Relaxed structures: In2SeS

In a sheet of In2SeS, a fraction x of the S atoms was replaced by Te. Every composition used one cell of 16 atoms with 4 of these sites, and the atoms and the in-plane lattice relaxed.

A sheet of In8Se4TeS3, relaxed in PBE (GPAW):
16
Lattice="8.0789 0 0 -4.0394 6.9965 0 0 0 18.3415" pbc="T T F"
Se 2.02 1.166 6.541
Se 6.059 1.169 6.531
Se -0.003 4.663 6.531
Se 4.042 4.663 6.531
In -0.002 2.333 7.833
In 4.041 2.333 7.833
In -2.02 5.829 7.833
In 2.02 5.83 7.817
In 2.02 5.83 10.632
In -0.032 2.35 10.65
In 4.071 2.35 10.65
In -2.02 5.794 10.65
S 6.059 1.163 11.747
S 0.003 4.666 11.747
S 4.036 4.666 11.747
Te 2.02 1.166 12.219

A sheet of In4Se2TeS, relaxed in PBE (GPAW):
16
Lattice="8.1849 -0.0155 0 -4.1059 7.1116 0 0 0 18.4086" pbc="T T F"
Se 2.048 1.182 6.58
Se 6.138 1.173 6.562
Se -0.005 4.738 6.58
Se 4.085 4.729 6.562
In -0.004 2.368 7.837
In 4.1 2.367 7.834
In -2.057 5.924 7.837
In 2.047 5.923 7.834
In -0.053 2.34 10.65
In 4.127 2.383 10.652
In -2.106 5.896 10.65
In 2.074 5.939 10.652
S 6.132 1.17 11.73
S 4.079 4.725 11.73
Te 2.039 1.177 12.174
Te -0.014 4.733 12.174

A sheet of In8Se4Te3S, relaxed in PBE (GPAW):
16
Lattice="8.3151 0 0 -4.1575 7.201 0 0 0 18.4757" pbc="T T F"
Se 2.084 1.197 6.616
Se 6.231 1.197 6.616
Se 0 4.807 6.616
Se 4.158 4.801 6.593
In 0 2.4 7.83
In 4.158 2.411 7.846
In -2.088 5.996 7.846
In 2.088 5.996 7.846
In 0 2.4 10.637
In 4.158 2.465 10.663
In -2.134 5.969 10.663
In 2.134 5.969 10.663
S 4.158 4.801 11.727
Te 2.073 1.203 12.142
Te 6.242 1.203 12.142
Te 0 4.794 12.142
